Relaxed structures from a DFT study of Ba on Si's site in SiO2 (P3221)

They can include metastable forms and reference structures, such as a clean host or a free molecule. Learned potentials proposed many of the starting structures, and made any amorphous part.

A periodic cell (48 O and 24 Si atoms), relaxed in HSE06:
72
Lattice="-4.9196 -8.521 0 -9.8392 0 0 0 0 -10.8317" pbc="T T T"
Si -1.18 -1.964 -10.831
O -12.03 -5.955 -10.185
O -7.097 -5.991 -10.212
O -9.542 -1.719 -10.235
O -4.631 -1.744 -10.219
O -9.561 -6.677 -9.675
O -4.644 -6.744 -9.705
O -7.09 -2.453 -9.675
O -2.164 -2.407 -9.635
Si -6.09 -6.482 -9.052
Si -8.552 -2.202 -9.054
Si -11.017 -6.443 -9.03
Si -3.641 -2.194 -9.029
O -6.616 -7.854 -8.393
O -11.531 -7.82 -8.385
O -9.092 -3.569 -8.398
O -4.137 -3.574 -8.369
O -6.006 -5.353 -7.902
O -10.954 -5.325 -7.871
O -8.491 -1.07 -7.909
O -3.615 -1.046 -7.893
Si -12.467 -8.47 -7.245
Si -7.578 -8.448 -7.244
Si -10.018 -4.183 -7.228
Si -5.079 -4.223 -7.232
O -13.411 -7.357 -6.572
O -8.496 -7.284 -6.615
O -6.033 -3.107 -6.574
O -10.95 -3.044 -6.579
O -4.15 -4.856 -6.076
O -9.084 -4.8 -6.069
O -6.611 -0.596 -6.108
O -1.76 -0.563 -6.068
Si -8.567 -6.187 -5.436
Si -3.648 -6.235 -5.418
Si -6.122 -1.971 -5.434
Si -1.218 -1.93 -5.42
O -12.041 -5.997 -4.76
O -7.115 -5.96 -4.784
O -4.681 -1.731 -4.763
O -9.616 -1.65 -4.764
O -9.57 -6.705 -4.286
O -4.668 -6.719 -4.263
O -2.214 -2.453 -4.265
O -7.169 -2.443 -4.302
Si -11.015 -6.486 -3.619
Si -6.122 -6.476 -3.621
Si -8.604 -2.181 -3.628
Si -3.665 -2.224 -3.611
O -11.503 -7.88 -2.977
O -6.659 -7.854 -2.984
O -9.149 -3.551 -2.989
O -4.176 -3.612 -2.974
O -10.944 -5.373 -2.457
O -6.048 -5.367 -2.451
O -8.491 -1.078 -2.458
O -3.589 -1.11 -2.451
Si -12.454 -8.475 -1.818
Si -7.568 -8.492 -1.814
Si -10.027 -4.22 -1.812
Si -5.11 -4.228 -1.81
O -13.368 -7.312 -1.188
O -6.044 -3.085 -1.171
O -8.5 -7.367 -1.144
O -10.98 -3.133 -1.111
O -9.04 -4.844 -0.696
O -1.692 -0.602 -0.68
O -4.176 -4.841 -0.649
O -6.62 -0.581 -0.648
Si -8.551 -6.218 -0.015
Si -3.635 -6.215 -0.013
Si -6.097 -1.965 -0.013

A periodic cell (48 O and 24 Si atoms), relaxed in DD-RSH-CAM:
72
Lattice="-4.9196 -8.521 0 -9.8392 0 0 0 0 -10.8317" pbc="T T T"
Si -8.811 -6.352 -10.755
Si -6.162 -2.148 -10.753
O -5.225 -6.704 -10.144
O -9.69 -1.745 -10.068
O -10.155 -6.779 -10.037
O -4.792 -1.825 -10.027
O -12.598 -6.031 -9.776
O -2.311 -2.499 -9.832
O -7.691 -6.143 -9.653
O -7.256 -2.507 -9.666
Si -11.33 -6.567 -8.997
Si -6.262 -6.342 -9.004
Si -8.672 -2.305 -8.988
Si -3.605 -2.082 -9.009
O -9.186 -3.695 -8.417
O -11.679 -7.972 -8.341
O -5.839 -5.001 -8.268
O -3.324 -0.74 -8.206
O -6.317 -7.535 -7.951
O -3.963 -3.24 -7.988
O -10.919 -5.534 -7.862
O -8.543 -1.26 -7.793
Si -7.397 -8.409 -7.169
Si -10.023 -4.376 -7.249
Si -4.86 -4.305 -7.231
Si -7.449 -0.28 -7.176
O -3.929 -5.396 -6.558
O -10.939 -3.283 -6.551
O -8.398 -7.463 -6.384
O -6.334 -1.129 -6.433
O -13.062 -7.845 -6.127
O -9.041 -4.974 -6.149
O -5.715 -3.605 -6.089
O -1.716 -0.812 -6.136
Si -13.5 -6.488 -5.44
Si -11.064 -2.148 -5.446
Si -8.674 -6.3 -5.346
Si -6.001 -2.23 -5.343
O -9.679 -1.87 -4.724
O -4.961 -6.793 -4.58
O -4.718 -1.74 -4.551
O -12.346 -5.963 -4.481
O -7.404 -5.996 -4.454
O -9.869 -6.741 -4.406
O -2.292 -2.618 -4.358
O -7.196 -2.438 -4.327
Si -6.08 -6.21 -3.619
Si -8.604 -2.272 -3.627
Si -3.508 -1.975 -3.556
Si -11.171 -6.492 -3.543
O -5.599 -4.818 -3.022
O -11.588 -7.875 -2.876
O -9.034 -3.647 -2.946
O -3.074 -0.576 -2.946
O -8.515 -1.138 -2.505
O -6.31 -7.221 -2.413
O -10.9 -5.401 -2.421
O -3.93 -2.945 -2.376
Si -7.317 -8.272 -1.771
Si -9.937 -4.298 -1.804
Si -4.892 -4.072 -1.812
Si -7.537 -0.111 -1.778
O -10.815 -3.187 -1.1
O -13.305 -7.589 -0.952
O -8.435 -7.504 -0.95
O -4.023 -5.071 -0.949
O -6.002 -3.403 -0.889
O -6.576 -0.883 -0.782
O -1.612 -0.704 -0.781
O -8.992 -4.984 -0.718
Si -3.861 -6.358 -0.044
Si -1.194 -2.035 -0.035

A periodic cell (1 Ba, 48 O and 23 Si atoms, charge +4), relaxed in HSE06:
72
Lattice="-4.9196 -8.521 0 -9.8392 0 0 0 0 -10.8317" pbc="T T T"
Si -10.758 -1.891 -10.55
O -10.086 -6.425 -10.544
O -4.534 -2.051 -10.398
O -7.042 -2.648 -9.988
O -12.679 -5.979 -9.927
O -7.625 -5.691 -9.932
O -5.246 -6.96 -9.803
Si -11.164 -5.825 -9.602
O -9.427 -1.496 -9.638
O -2.105 -2.025 -9.472
Si -3.665 -2.127 -9.054
Si -6.517 -6.301 -8.989
Si -8.202 -2.352 -8.978
O -10.752 -5.309 -8.195
O -8.757 -3.636 -8.227
O -3.932 -3.487 -8.229
O -7.129 -7.518 -8.097
O -4.034 -0.896 -8.067
O -5.913 -5.225 -7.983
O -7.073 -0.143 -7.931
O -7.584 -1.471 -7.659
Ba -14.598 -8.4 -7.383
Si -9.863 -4.287 -7.262
Si -4.695 -4.482 -7.243
Si -8.046 -8.485 -7.144
O -11.449 -8.216 -6.777
O -3.631 -5.65 -6.783
O -10.897 -3.184 -6.74
O -2 -0.816 -6.312
O -8.905 -7.637 -6.107
O -9.13 -5.048 -6.08
O -5.335 -3.802 -5.931
O -12.507 -7.968 -5.845
Si -1.375 -2.135 -5.568
Si -12.99 -6.393 -5.435
Si -8.656 -6.316 -5.218
O -9.773 -1.631 -4.975
O -7.062 -6.2 -4.913
O -4.499 -6.785 -4.619
O -11.866 -5.643 -4.617
Si -5.906 -3.282 -4.546
O -7.456 -2.935 -4.482
O -2.434 -2.713 -4.539
O -4.964 -2.126 -3.958
Si -5.86 -6.339 -3.876
O -9.469 -6.387 -3.84
Si -8.743 -2.179 -3.812
Si -10.994 -6.203 -3.352
O -5.561 -4.68 -3.431
Si -3.434 -2.189 -3.392
O -9.645 -3.199 -2.972
O -11.615 -7.584 -2.881
O -8.285 -1.038 -2.805
O -2.929 -0.777 -2.849
O -6.151 -7.282 -2.627
O -3.501 -3.358 -2.261
O -11.109 -5.162 -2.135
Si -4.848 -4.154 -1.926
Si -7.461 -0.03 -1.874
Si -7.039 -8.386 -1.804
Si -9.957 -4.117 -1.714
O -6.016 -3.219 -1.408
O -8.63 -4.962 -1.337
O -4.601 -5.407 -1.002
O -13.41 -7.784 -0.888
O -8.085 -7.579 -0.89
O -1.189 -0.784 -0.851
O -6.401 -0.712 -0.876
O -10.482 -3.357 -0.368
Si -8.56 -6.181 -0.305
Si -5.987 -2.11 -0.239
Si -4.076 -6.562 -0.032

A periodic cell (1 Ba, 48 O and 23 Si atoms, charge +3, net moment 1 μB), relaxed in HSE06:
72
Lattice="-4.9196 -8.521 0 -9.8392 0 0 0 0 -10.8317" pbc="T T T"
Si -1.116 -1.894 -10.653
O -7.201 -5.912 -10.245
O -12.175 -5.79 -10.175
O -7.231 -2.859 -10.076
O -4.8 -1.893 -10.103
O -9.681 -6.67 -9.839
O -4.767 -6.533 -9.665
O -2.26 -2.524 -9.718
O -9.601 -1.737 -9.72
Si -11.082 -6.371 -9.17
Si -8.459 -2.743 -9.093
Si -6.266 -6.309 -9.047
Si -3.69 -2.311 -9.014
O -11.797 -7.896 -8.8
O -9.177 -4.064 -8.548
O -6.729 -7.693 -8.302
O -4.05 -3.673 -8.223
O -6.156 -5.193 -7.893
O -3.603 -1.114 -7.942
O -6.246 -0.15 -7.937
O -11.01 -5.623 -7.755
O -7.871 -2.118 -7.67
Ba -14.103 -8.447 -7.629
Si -7.67 -8.509 -7.22
Si -10.018 -4.459 -7.21
Si -4.884 -4.527 -7.16
O -10.846 -3.191 -6.643
O -3.978 -5.744 -6.528
O -8.626 -7.52 -6.419
O -1.63 -0.693 -6.242
O -9.026 -4.965 -6.062
O -5.404 -3.638 -5.928
O -12.737 -7.948 -5.471
Si -10.946 -2.056 -5.505
Si -8.552 -6.321 -5.338
Si -13.242 -6.391 -5.154
O -7.016 -6.215 -4.854
O -9.483 -1.675 -4.929
Si -5.549 -2.679 -4.695
O -4.505 -1.441 -4.657
O -11.893 -5.72 -4.643
O -2.089 -2.492 -4.296
O -7.023 -2.4 -4.264
O -9.483 -6.613 -4.059
O -4.556 -6.584 -4.072
Si -8.512 -2.105 -3.689
Si -6.096 -6.526 -3.579
Si -3.442 -2.051 -3.58
Si -10.934 -6.308 -3.442
O -4.492 -3.429 -3.376
O -9.066 -3.471 -3.059
O -6.485 -7.903 -2.851
O -11.503 -7.654 -2.787
O -6.187 -5.273 -2.558
O -8.454 -0.955 -2.577
O -10.973 -5.132 -2.35
O -3.265 -1.267 -2.222
Si -5.199 -4.171 -1.971
Si -12.49 -8.402 -1.762
Si -9.924 -4.038 -1.819
Si -7.384 -8.486 -1.641
O -5.966 -2.898 -1.435
O -8.459 -7.381 -1.192
O -13.494 -7.344 -1.064
O -10.687 -2.837 -1.083
O -4.188 -4.779 -0.889
O -8.982 -4.775 -0.753
O -6.721 -0.589 -0.576
O -1.564 -0.442 -0.384
Si -8.61 -6.192 -0.121
Si -3.751 -6.107 -0.056
Si -6.159 -2.018 -0.107

A periodic cell (1 Ba, 48 O and 23 Si atoms, charge +2, net moment 2 μB), relaxed in HSE06:
72
Lattice="-4.9196 -8.521 0 -9.8392 0 0 0 0 -10.8317" pbc="T T T"
Si -3.748 -6.458 -10.724
Si -8.673 -6.405 -10.735
O -4.567 -1.983 -10.366
O -9.451 -1.917 -10.286
O -6.956 -3.015 -9.97
O -12.239 -6.108 -9.938
O -7.362 -6.094 -9.848
O -9.808 -7.041 -9.724
O -4.828 -6.971 -9.624
O -2.079 -2.379 -9.642
Si -8.242 -2.333 -9.342
Si -3.593 -2.279 -9.12
O -7.68 -0.797 -8.993
Si -6.18 -6.514 -8.875
Si -11.027 -6.311 -8.935
O -10.457 -4.892 -8.455
O -4.044 -3.633 -8.378
O -6.552 -7.868 -8.045
O -8.754 -2.982 -7.951
O -3.653 -1.096 -8.013
O -5.903 -5.36 -7.782
O -11.594 -7.077 -7.492
Si -9.767 -4.081 -7.274
Si -5.031 -4.128 -7.217
O -12.82 -6.396 -7.1
Si -2.765 -0.093 -7.149
Ba -9.075 -0.206 -6.946
O -5.972 -2.927 -6.668
O -8.672 -7.565 -6.466
O -10.935 -3.261 -6.526
O -8.983 -4.976 -6.202
O -1.795 -0.829 -6.052
O -4.177 -4.573 -5.9
O -6.715 -0.62 -5.65
Si -13.252 -5.919 -5.514
Si -8.576 -6.331 -5.425
Si -11.069 -2.183 -5.349
Si -6.045 -2.102 -5.285
O -7.047 -6.185 -4.942
O -4.544 -6.925 -4.833
O -9.56 -1.873 -4.814
O -11.951 -5.867 -4.636
O -4.613 -1.963 -4.6
O -7.148 -2.666 -4.264
O -9.53 -6.68 -4.18
O -2.11 -2.623 -4.131
Si -5.926 -6.679 -3.903
Si -8.588 -2.381 -3.583
Si -10.986 -6.539 -3.514
Si -3.539 -2.345 -3.454
O -6.457 -7.973 -3.093
O -11.577 -7.937 -2.987
O -9.108 -3.734 -2.895
O -5.653 -5.548 -2.819
O -3.807 -3.757 -2.766
O -8.516 -1.185 -2.521
O -3.459 -1.116 -2.428
O -10.947 -5.53 -2.274
Si -7.384 -8.503 -1.854
Si -4.941 -4.463 -1.892
Si -7.528 -0.119 -1.817
Si -10.024 -4.352 -1.703
O -5.963 -3.304 -1.459
O -8.293 -7.374 -1.136
O -10.982 -3.193 -1.138
O -13.347 -7.572 -1.022
O -6.564 -0.877 -0.779
O -1.505 -0.617 -0.718
O -4.32 -5.124 -0.571
O -9.145 -4.976 -0.498
Si -5.984 -2.267 -0.235
Si -10.957 -2.022 -0.049

A periodic cell (1 Ba, 48 O and 23 Si atoms, net moment 2 μB), relaxed in HSE06:
72
Lattice="-4.9196 -8.521 0 -9.8392 0 0 0 0 -10.8317" pbc="T T T"
Si -10.941 -1.972 -10.794
Si -13.438 -6.247 -10.74
O -4.763 -1.847 -10.21
O -11.972 -6.072 -10.143
O -7.131 -5.96 -10.052
O -9.556 -6.971 -9.897
O -7.191 -2.801 -9.897
O -9.576 -1.808 -9.937
O -2.249 -2.477 -9.803
O -4.656 -6.61 -9.554
Si -10.994 -6.919 -9.124
Si -8.576 -2.776 -9.104
Si -3.647 -2.125 -9.099
Si -6.071 -6.205 -8.883
O -11.592 -8.314 -8.745
O -9.232 -4.204 -8.741
O -3.965 -3.382 -8.15
O -3.489 -0.789 -8.211
O -6.462 -7.514 -8.009
O -6.008 -4.95 -7.868
O -10.785 -5.977 -7.801
O -8.469 -2.246 -7.573
Ba -13.621 -8.477 -7.382
Si -9.962 -4.694 -7.358
Si -7.454 -8.515 -7.216
Si -5.073 -3.875 -7.097
O -13.391 -6.256 -6.928
O -10.87 -3.558 -6.63
O -5.939 -2.583 -6.646
O -1.5 -1 -6.484
O -8.848 -5.125 -6.272
O -8.351 -7.731 -6.156
O -4.441 -4.328 -5.664
O -6.61 -0.271 -5.67
Si -10.947 -2.308 -5.615
Si -3.704 -5.763 -5.431
Si -8.556 -6.375 -5.308
Si -6.026 -1.773 -5.268
O -9.541 -1.915 -4.917
O -4.68 -6.747 -4.567
O -12.163 -5.685 -4.609
O -7.2 -6.007 -4.539
O -4.606 -1.63 -4.547
O -2.166 -2.553 -4.438
O -9.739 -6.655 -4.264
O -7.078 -2.393 -4.223
Si -8.581 -2.253 -3.659
Si -5.988 -6.547 -3.64
Si -11.154 -6.377 -3.565
Si -3.49 -2.258 -3.574
O -6.343 -7.981 -3.004
O -11.727 -7.762 -2.967
O -9.036 -3.647 -3
O -3.936 -3.646 -2.904
O -8.63 -1.067 -2.563
O -5.746 -5.483 -2.469
O -3.245 -1.193 -2.389
O -10.946 -5.35 -2.342
Si -12.595 -8.507 -1.822
Si -7.281 -8.507 -1.803
Si -4.925 -4.279 -1.804
Si -9.926 -4.246 -1.789
O -8.191 -7.303 -1.26
O -5.956 -3.162 -1.298
O -10.766 -3.036 -1.148
O -13.489 -7.428 -1.024
O -6.716 -0.752 -0.783
O -8.969 -4.89 -0.676
O -4.066 -4.854 -0.571
O -1.467 -0.53 -0.572
Si -6.169 -2.099 -0.1
Si -8.489 -6.29 -0.03

A periodic cell (1 Ba, 48 O and 23 Si atoms, charge -1, net moment 1 μB), relaxed in HSE06:
72
Lattice="-4.9196 -8.521 0 -9.8392 0 0 0 0 -10.8317" pbc="T T T"
Si -10.903 -2.012 -10.79
Si -13.386 -6.256 -10.748
O -4.743 -1.875 -10.184
O -11.935 -6.062 -10.093
O -7.055 -5.96 -10.044
O -9.531 -1.79 -9.952
O -9.506 -6.914 -9.899
O -2.222 -2.47 -9.783
O -7.167 -2.751 -9.748
O -4.601 -6.642 -9.589
Si -8.65 -2.921 -9.159
O -9.411 -4.345 -9.115
Si -3.625 -2.162 -9.067
Si -10.838 -6.609 -9.028
Si -5.994 -6.258 -8.872
O -11.384 -8.128 -8.601
O -3.475 -0.828 -8.18
O -6.401 -7.612 -8.079
O -3.966 -3.424 -8.149
O -5.965 -5.022 -7.848
O -10.636 -5.774 -7.694
O -8.793 -2.777 -7.563
Si -9.75 -4.345 -7.403
Si -7.435 -8.512 -7.219
Ba -8.676 -0.191 -7.197
Si -5.072 -3.907 -7.066
O -13.356 -6.373 -6.952
O -5.965 -2.634 -6.669
O -10.943 -3.562 -6.538
O -1.542 -0.971 -6.384
O -8.33 -7.611 -6.272
O -8.71 -4.992 -6.312
O -4.414 -4.38 -5.662
O -6.726 -0.305 -5.702
Si -3.679 -5.838 -5.505
Si -10.976 -2.306 -5.546
Si -8.536 -6.278 -5.385
Si -6.09 -1.684 -5.338
O -9.536 -1.885 -4.912
O -4.698 -6.792 -4.609
O -4.61 -1.615 -4.645
O -7.205 -6.009 -4.527
O -12.216 -5.738 -4.547
O -9.733 -6.59 -4.367
O -2.162 -2.529 -4.338
O -7.026 -2.499 -4.247
Si -5.978 -6.571 -3.672
Si -8.508 -2.249 -3.703
Si -11.124 -6.411 -3.599
Si -3.565 -2.223 -3.607
O -6.358 -8.004 -3.032
O -9.053 -3.61 -3.039
O -11.554 -7.797 -2.884
O -4.028 -3.587 -2.896
O -8.532 -1.066 -2.587
O -5.717 -5.542 -2.462
O -10.892 -5.378 -2.368
O -3.334 -1.157 -2.408
Si -9.873 -4.274 -1.83
Si -4.935 -4.314 -1.802
Si -7.579 -0.014 -1.815
Si -2.361 -0.022 -1.829
O -8.142 -7.354 -1.2
O -6 -3.274 -1.189
O -10.724 -3.139 -1.077
O -13.383 -7.441 -1.02
O -8.814 -4.92 -0.811
O -6.707 -0.805 -0.703
O -1.429 -0.614 -0.651
O -3.999 -4.874 -0.608
Si -8.404 -6.268 -0.035
Si -6.163 -2.164 -0.037

A periodic cell (1 Ba, 48 O and 23 Si atoms, charge +2, atomic moments summing to 1.6 μB), relaxed in r2SCAN:
72
Lattice="-4.9196 -8.521 0 -9.8392 0 0 0 0 -10.8317" pbc="T T T"
Si -3.742 -6.453 -10.723
Si -8.67 -6.404 -10.743
O -4.543 -1.99 -10.377
O -9.427 -1.918 -10.299
O -6.934 -3.008 -9.963
O -12.224 -6.099 -9.949
O -7.341 -6.1 -9.878
O -9.796 -7.048 -9.721
O -4.811 -6.969 -9.608
O -2.063 -2.382 -9.628
Si -8.217 -2.306 -9.329
Si -3.586 -2.298 -9.116
O -7.659 -0.77 -9.008
Si -6.181 -6.522 -8.876
Si -11.017 -6.308 -8.937
O -10.434 -4.89 -8.459
O -4.048 -3.661 -8.389
O -6.579 -7.881 -8.065
O -8.758 -2.972 -7.953
O -3.668 -1.124 -7.998
O -5.915 -5.371 -7.77
O -11.57 -7.058 -7.479
Si -9.771 -4.066 -7.268
Si -5.044 -4.129 -7.217
O -12.816 -6.365 -7.098
Si -2.785 -0.1 -7.148
Ba -9.061 -0.196 -6.967
O -5.982 -2.914 -6.683
O -8.683 -7.551 -6.48
O -10.963 -3.263 -6.528
O -8.988 -4.958 -6.186
O -1.812 -0.823 -6.038
O -4.188 -4.57 -5.892
O -6.73 -0.592 -5.646
Si -13.242 -5.91 -5.497
Si -8.577 -6.324 -5.426
Si -11.08 -2.183 -5.346
Si -6.05 -2.073 -5.302
O -7.041 -6.186 -4.952
O -4.536 -6.924 -4.819
O -9.559 -1.886 -4.824
O -11.932 -5.851 -4.629
O -4.609 -1.954 -4.618
O -7.133 -2.664 -4.261
O -9.518 -6.68 -4.168
O -2.102 -2.627 -4.112
Si -5.932 -6.698 -3.902
Si -8.584 -2.39 -3.587
Si -10.98 -6.545 -3.508
Si -3.548 -2.358 -3.46
O -6.472 -8.005 -3.108
O -11.58 -7.948 -2.993
O -9.117 -3.748 -2.909
O -5.684 -5.582 -2.789
O -3.832 -3.786 -2.8
O -8.525 -1.198 -2.513
O -3.47 -1.146 -2.405
O -10.951 -5.545 -2.254
Si -7.396 -8.515 -1.854
Si -4.956 -4.478 -1.895
Si -7.534 -0.124 -1.816
Si -10.029 -4.353 -1.703
O -5.969 -3.301 -1.469
O -8.307 -7.368 -1.158
O -10.977 -3.179 -1.14
O -13.352 -7.564 -1.031
O -6.561 -0.871 -0.774
O -1.51 -0.601 -0.701
O -4.325 -5.114 -0.562
O -9.145 -4.962 -0.487
Si -5.968 -2.262 -0.241
Si -10.948 -2.01 -0.041

A periodic cell (1 Ba, 48 O and 23 Si atoms, charge +1, atomic moments summing to 0.8 μB), relaxed in r2SCAN:
72
Lattice="-4.9196 -8.521 0 -9.8392 0 0 0 0 -10.8317" pbc="T T T"
Si -13.561 -6.46 -10.724
Si -8.672 -6.427 -10.737
O -4.542 -1.984 -10.378
O -9.418 -2 -10.316
O -6.967 -2.992 -9.974
O -12.212 -6.115 -9.935
O -7.346 -6.093 -9.88
O -9.789 -7.073 -9.71
O -4.822 -6.939 -9.633
O -2.07 -2.397 -9.622
Si -8.173 -2.163 -9.287
Si -3.592 -2.295 -9.116
Si -6.182 -6.516 -8.882
Si -11.002 -6.314 -8.92
O -7.628 -0.725 -8.887
O -10.394 -4.883 -8.5
O -4.075 -3.651 -8.383
O -6.569 -7.885 -8.088
O -3.656 -1.127 -7.991
O -8.751 -2.929 -7.938
O -5.925 -5.374 -7.763
O -11.543 -6.992 -7.428
Si -9.744 -4.042 -7.306
Si -5.073 -4.116 -7.211
Si -2.762 -0.099 -7.159
O -12.814 -6.302 -7.088
Ba -8.971 -0.205 -6.984
O -6.013 -2.922 -6.663
O -8.655 -7.541 -6.493
O -10.962 -3.277 -6.547
O -8.981 -4.95 -6.207
O -1.799 -0.821 -6.046
O -4.22 -4.551 -5.884
O -6.735 -0.58 -5.675
Si -3.428 -5.883 -5.492
Si -8.581 -6.313 -5.441
Si -11.075 -2.192 -5.371
Si -6.093 -2.04 -5.306
O -7.057 -6.179 -4.922
O -4.545 -6.896 -4.786
O -9.568 -1.909 -4.814
O -11.955 -5.832 -4.625
O -4.64 -1.938 -4.619
O -9.539 -6.679 -4.198
O -7.138 -2.692 -4.248
O -2.128 -2.636 -4.155
Si -5.942 -6.689 -3.878
Si -8.587 -2.405 -3.587
Si -10.998 -6.551 -3.53
Si -3.566 -2.365 -3.489
O -6.469 -8.011 -3.096
O -11.597 -7.956 -3.022
O -9.131 -3.755 -2.896
O -3.851 -3.803 -2.844
O -5.711 -5.589 -2.745
O -8.53 -1.207 -2.515
O -3.456 -1.169 -2.417
O -10.959 -5.566 -2.266
Si -4.948 -4.473 -1.889
Si -7.531 -0.135 -1.826
Si -2.462 -0.029 -1.843
Si -10.049 -4.37 -1.699
O -5.945 -3.298 -1.451
O -8.296 -7.411 -1.137
O -11.023 -3.219 -1.138
O -13.338 -7.566 -1.04
O -6.534 -0.87 -0.805
O -1.494 -0.645 -0.703
O -4.266 -5.11 -0.583
O -9.163 -5.009 -0.507
Si -5.986 -2.263 -0.214
Si -10.922 -2.055 -0.024

A periodic cell (1 Ba, 48 O and 23 Si atoms, charge +3, net moment 3 μB), relaxed in DD-RSH-CAM:
72
Lattice="-4.9196 -8.521 0 -9.8392 0 0 0 0 -10.8317" pbc="T T T"
Si -1.142 -1.957 -10.643
O -7.31 -5.911 -10.098
O -12.272 -5.701 -10.148
O -7.318 -2.799 -10.118
O -4.865 -1.971 -10.019
O -9.801 -6.595 -9.921
O -2.325 -2.544 -9.764
O -4.837 -6.508 -9.721
O -9.677 -1.786 -9.669
Si -11.155 -6.291 -9.204
Si -8.515 -2.776 -9.126
Si -6.268 -6.271 -9.007
Si -3.694 -2.299 -8.991
O -11.843 -7.771 -8.82
O -9.186 -4.083 -8.562
O -6.667 -7.631 -8.218
O -6.182 -0.125 -8.214
O -4.016 -3.587 -8.1
O -3.507 -1.056 -8.02
O -6.077 -5.144 -7.904
O -11.041 -5.559 -7.801
Ba -14.056 -8.43 -7.699
O -7.888 -2.166 -7.717
Si -7.597 -8.52 -7.215
Si -10.006 -4.481 -7.232
Si -4.858 -4.491 -7.115
O -10.739 -3.209 -6.601
O -3.972 -5.707 -6.504
O -8.563 -7.613 -6.368
O -1.56 -0.744 -6.294
O -9.03 -5.08 -6.146
O -5.414 -3.665 -5.871
O -12.796 -7.921 -5.488
Si -10.9 -2.066 -5.503
Si -8.59 -6.384 -5.35
Si -13.295 -6.376 -5.142
O -9.474 -1.692 -4.879
O -7.105 -6.238 -4.795
Si -5.547 -2.698 -4.658
O -4.519 -1.471 -4.66
O -11.997 -5.715 -4.567
O -2.104 -2.454 -4.35
O -7.009 -2.411 -4.229
O -9.587 -6.63 -4.139
O -4.637 -6.62 -4.135
Si -8.478 -2.076 -3.664
Si -6.131 -6.509 -3.58
Si -3.431 -2.032 -3.613
Si -10.971 -6.276 -3.446
O -4.49 -3.386 -3.358
O -9.026 -3.395 -2.986
O -6.486 -7.833 -2.782
O -11.51 -7.575 -2.721
O -6.166 -5.221 -2.635
O -8.379 -0.903 -2.603
O -10.901 -5.084 -2.409
O -3.225 -1.234 -2.286
Si -5.183 -4.175 -1.996
Si -9.86 -4.055 -1.81
Si -12.442 -8.398 -1.736
Si -7.358 -8.503 -1.627
O -5.918 -2.951 -1.372
O -8.4 -7.443 -1.076
O -13.431 -7.406 -0.965
O -4.198 -4.869 -0.977
O -10.632 -2.945 -0.988
O -8.903 -4.854 -0.837
O -6.653 -0.633 -0.621
O -1.54 -0.538 -0.428
Si -8.625 -6.215 -0.093
Si -3.779 -6.12 -0.063
Si -6.162 -2.046 -0.092

A periodic cell (1 Ba, 48 O and 23 Si atoms, charge +2, net moment 2 μB), relaxed in DD-RSH-CAM:
72
Lattice="-4.9196 -8.521 0 -9.8392 0 0 0 0 -10.8317" pbc="T T T"
Si -3.745 -6.478 -10.719
Si -8.678 -6.423 -10.717
O -4.659 -1.995 -10.304
O -9.522 -1.937 -10.231
O -7.04 -3 -10.005
O -12.298 -6.101 -9.867
O -7.41 -6.13 -9.787
O -9.863 -6.983 -9.746
O -4.878 -6.938 -9.677
O -2.16 -2.373 -9.72
Si -8.294 -2.336 -9.342
Si -3.623 -2.244 -9.126
O -7.73 -0.805 -8.992
Si -6.181 -6.494 -8.871
Si -11.051 -6.264 -8.928
O -10.449 -4.865 -8.474
O -4.041 -3.553 -8.324
O -3.596 -1.035 -8.074
O -6.512 -7.814 -7.998
O -8.762 -2.991 -7.954
O -5.858 -5.319 -7.836
O -11.575 -6.995 -7.473
Si -9.737 -4.107 -7.287
Si -5.017 -4.118 -7.213
Si -2.713 -0.094 -7.168
O -12.818 -6.462 -7.064
Ba -9.083 -0.246 -6.91
O -5.954 -2.961 -6.616
O -10.867 -3.333 -6.47
O -8.596 -7.62 -6.418
O -8.943 -5.051 -6.291
O -1.758 -0.906 -6.137
O -4.166 -4.595 -5.931
O -6.684 -0.661 -5.67
Si -3.433 -5.929 -5.524
Si -8.572 -6.355 -5.443
Si -11.072 -2.219 -5.366
Si -6.068 -2.143 -5.256
O -4.59 -6.904 -4.875
O -7.086 -6.18 -4.895
O -9.612 -1.881 -4.768
O -12.023 -5.896 -4.599
O -4.684 -1.992 -4.525
O -9.591 -6.652 -4.261
O -7.212 -2.66 -4.292
O -2.181 -2.605 -4.207
Si -5.926 -6.634 -3.907
Si -8.604 -2.348 -3.572
Si -10.996 -6.514 -3.53
Si -3.546 -2.31 -3.452
O -6.436 -7.879 -3.039
O -11.55 -7.882 -2.935
O -5.575 -5.48 -2.893
O -9.096 -3.664 -2.842
O -3.781 -3.673 -2.698
O -8.477 -1.12 -2.58
O -3.404 -1.057 -2.491
O -10.889 -5.487 -2.337
Si -4.891 -4.459 -1.898
Si -7.35 -8.488 -1.85
Si -7.494 -0.115 -1.815
Si -9.987 -4.356 -1.701
O -5.927 -3.371 -1.392
O -8.249 -7.423 -1.06
O -10.943 -3.247 -1.092
O -13.274 -7.617 -0.949
O -6.567 -0.95 -0.834
O -1.48 -0.681 -0.782
O -4.264 -5.189 -0.642
O -9.11 -5.031 -0.546
Si -6.023 -2.306 -0.225
Si -10.978 -2.052 -0.059
